Crystal record: Na2CdPbO4 (P2/m)

The starting structure is a calculated one from the Alexandria database (agm004763641).

How was it computed?
VASP relaxed the cell in r2SCAN, with PBE PAW potentials (O, Na_pv, Cd, Pb_d), a 520 eV cutoff, Gaussian smearing of 0.1 eV. That geometry also served for the hybrid HSE06 (VASP) and RPA@r2SCAN (VASP). A copy was also relaxed with PBEsol (VASP).

Computing times, on virtual CPUs of a shared Intel Xeon server
Method | k-points | One run
r2SCAN (VASP) | 7×12×7 | 4.4 min on 4 CPUs
PBEsol (VASP) | 7×12×7 | 3.6 min on 2 CPUs
r2SCAN+rVV10 (VASP) | 7×12×7 | 5.3 min on 6 CPUs
HSE06 (VASP) | 4×7×4 | 36 min on 16 CPUs
TPSSh (VASP) | 3×5×3 | 4.2 min on 16 CPUs
RPA@r2SCAN (VASP) | n/a | 3.6 h on 16 CPUs
One run is the wall time to compute the 8-atom cell from scratch, at fixed geometry with those k-points, plus any analysis of its bands, orbitals and charges, which differs between methods. Semilocal runs correct the energies, forces and stresses of TPSSh (VASP) for a coarse k-mesh, and a single run's time leaves them out. The RPA's time for a cell covers about twenty starts of its program, on the primitive cell and several k-meshes, which count as one run.

Spin-orbit coupling is left out of the properties listed below, though the crystal holds Pb. The RPA's numerical error is about 5 meV per atom in a crystal with a clear gap and 15 in one without, or at times three times that, so it doesn't resolve smaller differences.

Where are the atoms?
The crystal is monoclinic (P2/m). Its primitive cell in POSCAR format:
Na2CdPbO4
1.0
5.7878 0 0.0117
0 3.3387 0
-1.9128 0 5.4463
O Na Cd Pb
4 2 1 1
Direct
0.2305 0 0.7281
0.7695 0 0.2719
0.2368 0.5 0.281
0.7632 0.5 0.719
0 0 0
0.5 0.5 0
0.5 0 0.5
0 0.5 0.5

Na has 6 O at 2.37 to 2.57 Å; Cd has 6 O at 2.33 to 2.35 Å; Pb has 6 O at 2.15 to 2.27 Å.

What does the calculation predict?
Property | Method and value
Band gap (eV) | r2SCAN gives 1.01, HSE06 gives 1.96, PBEsol gives 0.52
Formation energy (eV/atom) | r2SCAN gives −1.461, PBEsol gives −1.322, RPA@r2SCAN gives −1.452
Volume per atom (Å³) | r2SCAN gives 13.16, PBEsol gives 13.23
Bulk modulus (GPa) | PBEsol gives 85
Harmonic-mean electron mass (m_e) | r2SCAN gives 0.308
Shear modulus (GPa) | PBEsol gives 46

In r2SCAN the gap is nearly direct; the valence edge is mainly O p.

What is known of its stability?
At 0 K, the machine-learned potential MACE-MPA-0 finds no imaginary vibration in a supercell of 16 atoms.